Relaxed structures: TiNbZn4

In TiNbZn4, every Ti atom was replaced by Sc, Cr or Mn. Each began in the structure of TiNbZn4, and the atoms and the lattice relaxed within its symmetry.

ScNbZn4 (F-43m), relaxed in PBEsol (VASP):
{"group": "F-43m", "cell": {"a": 7.164}, "sites": [["Nb", "4c", 0.25, 0.25, 0.25], ["Sc", "4a", 0, 0, 0], ["Zn", "16e", 0.1244, 0.1244, 0.6244]]}

CrNbZn4 (F-43m), spin-polarized, relaxed in PBEsol (VASP):
{"group": "F-43m", "cell": {"a": 6.92}, "sites": [["Cr", "4a", 0, 0, 0], ["Nb", "4c", 0.25, 0.25, 0.25], ["Zn", "16e", 0.1252, 0.1252, 0.6252]]}

MnNbZn4 (F-43m), spin-polarized, relaxed in PBEsol (VASP):
{"group": "F-43m", "cell": {"a": 6.914}, "sites": [["Mn", "4a", 0, 0, 0], ["Nb", "4d", 0.25, 0.25, 0.75], ["Zn", "16e", 0.1253, 0.1253, 0.3747]]}

MnNbZn4 (F-43m), held on the lattice of TiNbZn4, spin-polarized, relaxed in r2SCAN (VASP):
{"group": "F-43m", "cell": {"a": 7.073}, "sites": [["Mn", "4a", 0, 0, 0], ["Nb", "4d", 0.25, 0.25, 0.75], ["Zn", "16e", 0.1252, 0.1252, 0.3748]]}

MnNbZn4 (F-43m), held on the lattice of TiNbZn4, spin-polarized, relaxed in PBEsol (VASP):
{"group": "F-43m", "cell": {"a": 7.025}, "sites": [["Mn", "4a", 0, 0, 0], ["Nb", "4d", 0.25, 0.25, 0.75], ["Zn", "16e", 0.1252, 0.1252, 0.3748]]}
